Relaxed structures: Ca6NiAs2

One point defect at a time was put into Ca6NiAs2: Ca vacancy (11-fold site); As vacancy; Ni-on-As antisite. The perfect cell has 27 atoms. Its lattice was held, and the atoms relaxed.

Ca6NiAs2 (P-62m), relaxed in r2SCAN+rVV10:
{"group": "P-62m", "cell": {"a": 7.873, "c": 4.392}, "sites": [["As", "2c", "1/3", "2/3", 0], ["Ca", "3f", 0, 0.2526, 0], ["Ca", "3g", 0, 0.5849, 0.5], ["Ni", "1b", 0, 0, 0.5]]}

A neutral Ca vacancy (11-fold site) in Ca6NiAs2 (P-62m), 27-atom cell, spin-polarized, relaxed in r2SCAN:
26
Lattice="-3.9521 -6.8452 4.4138 7.9041 0 4.4138 -3.9521 6.8452 4.4138" pbc="T T T"
Ni 0.119 0 4.31
Ni 7.567 0 4.302
Ca -1.538 -2.612 4.409
Ca 3.293 0 4.431
Ca -1.538 2.612 4.409
Ca -2.778 -5.19 6.379
Ca -2.778 5.19 6.379
As -3.926 -2.484 6.517
As -3.926 2.484 6.517
Ca 5.934 0 6.582
As 0.059 -4.431 6.657
As 3.942 -2.238 6.651
Ca 0.908 -1.639 6.705
Ca 0.908 1.639 6.705
As 3.942 2.238 6.651
As 0.059 4.431 6.657
Ca -2.389 0 7.08
Ca 2.274 -4 8.797
Ca 3.326 0 8.827
Ca 2.274 4 8.797
Ca -1.603 -3.032 8.886
Ni 0.042 0 8.945
Ca -1.603 3.032 8.886
Ca -2.167 0 10.822
Ca 1.07 -1.719 11.142
Ca 1.07 1.719 11.142

A neutral Ca vacancy (11-fold site) in Ca6NiAs2 (P-62m), 27-atom cell, spin-polarized, relaxed in PBEsol:
26
Lattice="-3.9179 -6.7859 4.3522 7.8357 0 4.3522 -3.9179 6.7859 4.3522" pbc="T T T"
Ni 7.497 0 4.22
Ca -1.5 -2.613 4.34
Ni 0.115 0 4.272
Ca -1.5 2.613 4.34
Ca 3.23 0 4.395
Ca -2.754 -5.149 6.284
Ca -2.754 5.149 6.284
As -3.886 -2.467 6.419
As -3.886 2.467 6.419
As 3.917 -2.23 6.549
Ca 5.905 0 6.489
As 3.917 2.23 6.549
As 0.048 -4.378 6.589
Ca 0.894 -1.621 6.64
Ca 0.894 1.621 6.64
As 0.048 4.378 6.589
Ca -2.371 0 6.972
Ca 2.281 -3.997 8.665
Ca 3.323 0 8.689
Ca 2.281 3.997 8.665
Ca -1.624 -2.995 8.771
Ni 0.031 0 8.821
Ca -1.624 2.995 8.771
Ca -2.176 0 10.679
Ca 1.064 -1.692 10.959
Ca 1.064 1.692 10.959

A neutral Ca vacancy (11-fold site) in Ca6NiAs2 (P-62m), 27-atom cell, spin-polarized, relaxed in r2SCAN+rVV10:
26
Lattice="-3.9366 -6.8184 4.3923 7.8732 0 4.3923 -3.9366 6.8184 4.3923" pbc="T T T"
Ni 0.115 0 4.294
Ni 7.532 0 4.281
Ca -1.53 -2.608 4.388
Ca 3.287 0 4.406
Ca -1.53 2.608 4.388
Ca -2.768 -5.175 6.345
Ca -2.768 5.175 6.345
As -3.91 -2.474 6.49
As -3.91 2.474 6.49
As 0.058 -4.416 6.62
As 3.927 -2.232 6.619
Ca 5.91 0 6.556
As 3.927 2.232 6.619
As 0.058 4.416 6.62
Ca 0.909 -1.631 6.669
Ca 0.909 1.631 6.669
Ca -2.374 0 7.043
Ca 2.262 -3.983 8.756
Ca -1.603 -3.019 8.839
Ca 3.313 0 8.79
Ca -1.603 3.019 8.839
Ca 2.262 3.983 8.756
Ni 0.047 0 8.901
Ca -2.159 0 10.764
Ca 1.065 -1.71 11.092
Ca 1.065 1.71 11.092

A neutral As vacancy in Ca6NiAs2 (P-62m), 27-atom cell, relaxed in r2SCAN:
{"group": "R3", "cell": {"a": 13.69, "c": 13.241}, "sites": [["As", "3a", 0, 0, 0.167], ["As", "3a", 0, 0, 0.5018], ["As", "9b", 0.0013, 0.3342, 0.4992], ["Ca", "9b", 0.0569, 0.1929, 0.3334], ["Ca", "9b", 0.0598, 0.2017, 0.0075], ["Ca", "9b", 0.0601, 0.2069, 0.6592], ["Ca", "9b", 0.1671, 0.7514, 0.8344], ["Ca", "9b", 0.1676, 0.748, 0.169], ["Ca", "9b", 0.1691, 0.7486, 0.4966], ["Ni", "9b", 0.0028, 0.6674, 0.6667]]}

A neutral As vacancy in Ca6NiAs2 (P-62m), 27-atom cell, relaxed in PBEsol:
{"group": "R3", "cell": {"a": 13.572, "c": 13.057}, "sites": [["As", "3a", 0, 0, 0.1672], ["As", "3a", 0, 0, 0.5025], ["As", "9b", 0.0015, 0.3345, 0.4991], ["Ca", "9b", 0.0577, 0.1941, 0.3338], ["Ca", "9b", 0.0605, 0.2021, 0.0076], ["Ca", "9b", 0.0616, 0.2083, 0.6585], ["Ca", "9b", 0.1665, 0.7472, 0.1688], ["Ca", "9b", 0.1671, 0.7509, 0.8348], ["Ca", "9b", 0.1695, 0.7474, 0.4964], ["Ni", "9b", 0.0039, 0.668, 0.6666]]}

A neutral As vacancy in Ca6NiAs2 (P-62m), 27-atom cell, relaxed in r2SCAN+rVV10:
{"group": "R3", "cell": {"a": 13.637, "c": 13.177}, "sites": [["As", "3a", 0, 0, 0.1669], ["As", "3a", 0, 0, 0.5018], ["As", "9b", 0.0012, 0.3341, 0.4993], ["Ca", "9b", 0.0567, 0.1932, 0.3334], ["Ca", "9b", 0.0594, 0.2013, 0.0073], ["Ca", "9b", 0.0597, 0.2061, 0.6594], ["Ca", "9b", 0.1671, 0.7514, 0.8344], ["Ca", "9b", 0.1674, 0.7479, 0.1688], ["Ca", "9b", 0.1695, 0.7485, 0.4968], ["Ni", "9b", 0.0027, 0.6675, 0.6667]]}

A neutral Ni-on-As antisite in Ca6NiAs2 (P-62m), 27-atom cell, relaxed in r2SCAN:
{"group": "R3", "cell": {"a": 13.69, "c": 13.241}, "sites": [["As", "3a", 0, 0, 0.1688], ["As", "3a", 0, 0, 0.4976], ["As", "9b", 0.0029, 0.3335, 0.1665], ["Ca", "9b", 0.0564, 0.193, 0.6678], ["Ca", "9b", 0.0569, 0.1944, 0.3318], ["Ca", "9b", 0.0585, 0.194, 0.0007], ["Ca", "9b", 0.168, 0.753, 0.8325], ["Ca", "9b", 0.1684, 0.7495, 0.167], ["Ca", "9b", 0.1703, 0.7534, 0.5006], ["Ni", "3a", 0, 0, 0.8331], ["Ni", "9b", 0.0007, 0.6685, 0.3333]]}

A neutral Ni-on-As antisite in Ca6NiAs2 (P-62m), 27-atom cell, relaxed in PBEsol:
{"group": "R3", "cell": {"a": 13.572, "c": 13.057}, "sites": [["As", "3a", 0, 0, 0.1688], ["As", "3a", 0, 0, 0.4976], ["As", "9b", 0.0026, 0.3333, 0.1665], ["Ca", "9b", 0.0575, 0.1928, 0.6681], ["Ca", "9b", 0.0579, 0.1957, 0.332], ["Ca", "9b", 0.0592, 0.1936, 0.0001], ["Ca", "9b", 0.1677, 0.7526, 0.8326], ["Ca", "9b", 0.1678, 0.7493, 0.1664], ["Ca", "9b", 0.1701, 0.7531, 0.5009], ["Ni", "3a", 0, 0, 0.8336], ["Ni", "9b", 0.0005, 0.6657, 0]]}

A neutral Ni-on-As antisite in Ca6NiAs2 (P-62m), 27-atom cell, relaxed in r2SCAN+rVV10:
{"group": "R3", "cell": {"a": 13.637, "c": 13.177}, "sites": [["As", "3a", 0, 0, 0.1686], ["As", "3a", 0, 0, 0.4976], ["As", "9b", 0.0029, 0.3335, 0.1665], ["Ca", "9b", 0.0561, 0.1929, 0.6678], ["Ca", "9b", 0.0567, 0.1944, 0.3319], ["Ca", "9b", 0.0583, 0.1939, 0.0006], ["Ca", "9b", 0.1679, 0.7529, 0.8325], ["Ca", "9b", 0.1682, 0.7493, 0.1669], ["Ca", "9b", 0.1703, 0.7532, 0.5006], ["Ni", "3a", 0, 0, 0.8333], ["Ni", "9b", 0.0008, 0.6685, 0.3333]]}
